Relaxed structures: Pd4Ag3Te

One point defect at a time was put into Pd4Ag3Te: Ag vacancy (14-fold site); Ag-on-Te antisite. The perfect cell has 32 atoms. Its lattice was held, and the atoms relaxed.

Pd4Ag3Te (I4/mmm), relaxed in r2SCAN+SOC:
{"group": "I4/mmm", "cell": {"a": 4.728, "c": 11.997}, "sites": [["Ag", "2a", 0, 0, 0], ["Ag", "4e", 0, 0, 0.2455], ["Pd", "8g", 0, 0.5, 0.1223], ["Te", "2b", 0, 0, 0.5]]}

A neutral Ag vacancy (14-fold site) in Pd4Ag3Te (I4/mmm), 32-atom cell, relaxed in r2SCAN:
{"group": "I4mm", "cell": {"a": 6.692, "c": 23.956}, "sites": [["Ag", "2a", 0, 0, 0.1278], ["Ag", "2a", 0, 0, 0.2464], ["Ag", "2a", 0, 0, 0.3721], ["Ag", "2a", 0, 0, 0.7504], ["Ag", "2a", 0, 0, 0.8733], ["Ag", "4b", 0, 0.5, 0.0011], ["Ag", "4b", 0, 0.5, 0.1227], ["Ag", "4b", 0, 0.5, 0.3774], ["Pd", "8c", 0.2408, 0.2408, 0.6862], ["Pd", "8c", 0.2448, 0.2448, 0.4403], ["Pd", "8c", 0.2477, 0.2477, 0.5632], ["Pd", "8c", 0.2488, 0.2488, 0.3098], ["Te", "2a", 0, 0, 0.5075], ["Te", "2a", 0, 0, 0.9983], ["Te", "4b", 0, 0.5, 0.2485]]}

A neutral Ag vacancy (14-fold site) in Pd4Ag3Te (I4/mmm), 32-atom cell, relaxed in PBEsol:
{"group": "I4mm", "cell": {"a": 6.623, "c": 23.671}, "sites": [["Ag", "2a", 0, 0, 0.1274], ["Ag", "2a", 0, 0, 0.2459], ["Ag", "2a", 0, 0, 0.3725], ["Ag", "2a", 0, 0, 0.7509], ["Ag", "2a", 0, 0, 0.8732], ["Ag", "4b", 0, 0.5, 0.0012], ["Ag", "4b", 0, 0.5, 0.1228], ["Ag", "4b", 0, 0.5, 0.3773], ["Pd", "8c", 0.2398, 0.2398, 0.6861], ["Pd", "8c", 0.245, 0.245, 0.5635], ["Pd", "8c", 0.2466, 0.2466, 0.4401], ["Pd", "8c", 0.2482, 0.2482, 0.3099], ["Te", "2a", 0, 0, 0.5052], ["Te", "2a", 0, 0, 0.9995], ["Te", "4b", 0, 0.5, 0.2487]]}

A neutral Ag vacancy (14-fold site) in Pd4Ag3Te (I4/mmm), 32-atom cell, relaxed in r2SCAN+SOC:
{"group": "I4mm", "cell": {"a": 6.687, "c": 23.993}, "sites": [["Ag", "2a", 0, 0, 0.1279], ["Ag", "2a", 0, 0, 0.2464], ["Ag", "2a", 0, 0, 0.3721], ["Ag", "2a", 0, 0, 0.7505], ["Ag", "2a", 0, 0, 0.8733], ["Ag", "4b", 0, 0.5, 0.001], ["Ag", "4b", 0, 0.5, 0.1227], ["Ag", "4b", 0, 0.5, 0.3774], ["Pd", "8c", 0.2406, 0.2406, 0.6862], ["Pd", "8c", 0.2445, 0.2445, 0.4402], ["Pd", "8c", 0.2483, 0.2483, 0.5632], ["Pd", "8c", 0.2487, 0.2487, 0.3098], ["Te", "2a", 0, 0, 0.5077], ["Te", "2a", 0, 0, 0.9981], ["Te", "4b", 0, 0.5, 0.2485]]}

A neutral Ag-on-Te antisite in Pd4Ag3Te (I4/mmm), 32-atom cell, relaxed in r2SCAN:
{"group": "I4/mmm", "cell": {"a": 6.692, "c": 23.956}, "sites": [["Ag", "2b", 0, 0, 0.5], ["Ag", "4c", 0, 0.5, 0], ["Ag", "4e", 0, 0, 0.1309], ["Ag", "4e", 0, 0, 0.2488], ["Ag", "4e", 0, 0, 0.3797], ["Ag", "8g", 0, 0.5, 0.1224], ["Pd", "16m", 0.2407, 0.2407, 0.0615], ["Pd", "16m", 0.2443, 0.2443, 0.3113], ["Te", "2a", 0, 0, 0], ["Te", "4d", 0, 0.5, 0.25]]}

A neutral Ag-on-Te antisite in Pd4Ag3Te (I4/mmm), 32-atom cell, relaxed in PBEsol:
{"group": "I4/mmm", "cell": {"a": 6.623, "c": 23.671}, "sites": [["Ag", "2b", 0, 0, 0.5], ["Ag", "4c", 0, 0.5, 0], ["Ag", "4e", 0, 0, 0.1305], ["Ag", "4e", 0, 0, 0.249], ["Ag", "4e", 0, 0, 0.3792], ["Ag", "8g", 0, 0.5, 0.1225], ["Pd", "16m", 0.2415, 0.2415, 0.0615], ["Pd", "16m", 0.2449, 0.2449, 0.3114], ["Te", "2a", 0, 0, 0], ["Te", "4d", 0, 0.5, 0.25]]}

A neutral Ag-on-Te antisite in Pd4Ag3Te (I4/mmm), 32-atom cell, relaxed in r2SCAN+SOC:
{"group": "I4/mmm", "cell": {"a": 6.687, "c": 23.993}, "sites": [["Ag", "2b", 0, 0, 0.5], ["Ag", "4c", 0, 0.5, 0], ["Ag", "4e", 0, 0, 0.1309], ["Ag", "4e", 0, 0, 0.2487], ["Ag", "4e", 0, 0, 0.3797], ["Ag", "8g", 0, 0.5, 0.1224], ["Pd", "16m", 0.2408, 0.2408, 0.0615], ["Pd", "16m", 0.2441, 0.2441, 0.3113], ["Te", "2a", 0, 0, 0], ["Te", "4d", 0, 0.5, 0.25]]}
